Relaxed structures: ZrTa

The crystal structure of ZrTa was changed from P-3m1 to CsCl type or Cmmm. The composition was held, and the atoms and the lattice relaxed within each structure's symmetry.

ZrTa (Pm-3m), unstable to distortion according to a learned potential, relaxed in PBEsol:
{"group": "Pm-3m", "cell": {"a": 3.396}, "sites": [["Ta", "1b", 0.5, 0.5, 0.5], ["Zr", "1a", 0, 0, 0]]}

ZrTa (Pm-3m), unstable to distortion according to a learned potential, relaxed in r2SCAN:
{"group": "Pm-3m", "cell": {"a": 3.434}, "sites": [["Ta", "1b", 0.5, 0.5, 0.5], ["Zr", "1a", 0, 0, 0]]}

ZrTa (Cmmm), relaxed in r2SCAN:
{"group": "Cmmm", "cell": {"a": 3.367, "b": 4.816, "c": 4.953}, "sites": [["Ta", "2a", 0, 0, 0], ["Zr", "2c", 0, 0.5, 0.5]]}
